Relaxed structures: NbWO4

A uniaxial stress strained NbWO4 along [001]. Positive strain is tensile. Indices refer to the conventional cell of the ordered crystal (Cmmm). On the tetragonal axes of the simpler crystal in which Nb and W aren't told apart, [001] is of the type <001>. The atoms and the rest of the lattice relaxed, so that the only stress is the imposed one.

NbWO4 (Cmmm), +0.75% uniaxial strain along [001], relaxed in PBE (VASP):
{"group": "Cmmm", "cell": {"a": 7.024, "b": 7.086, "c": 2.819}, "sites": [["Nb", "2a", 0, 0, 0], ["O", "4h", 0.2191, 0, 0.5], ["O", "4i", 0, 0.2887, 0], ["W", "2c", 0, 0.5, 0.5]]}

NbWO4 (Cmmm), +1.5% uniaxial strain along [001], relaxed in PBE (VASP):
{"group": "Cmmm", "cell": {"a": 7.011, "b": 7.072, "c": 2.84}, "sites": [["Nb", "2a", 0, 0, 0], ["O", "4h", 0.2185, 0, 0.5], ["O", "4i", 0, 0.2894, 0], ["W", "2c", 0, 0.5, 0.5]]}

NbWO4 (Cmmm), +2.25% uniaxial strain along [001], relaxed in PBE (VASP):
{"group": "Cmmm", "cell": {"a": 6.997, "b": 7.057, "c": 2.861}, "sites": [["Nb", "2a", 0, 0, 0], ["O", "4h", 0.2179, 0, 0.5], ["O", "4i", 0, 0.29, 0], ["W", "2c", 0, 0.5, 0.5]]}

NbWO4 (Cmmm), +2.25% uniaxial strain along [001], other dimensions held, relaxed in PBE (VASP):
{"group": "Cmmm", "cell": {"a": 7.037, "b": 7.101, "c": 2.861}, "sites": [["Nb", "2a", 0, 0, 0], ["O", "4h", 0.2183, 0, 0.5], ["O", "4i", 0, 0.2901, 0], ["W", "2c", 0, 0.5, 0.5]]}
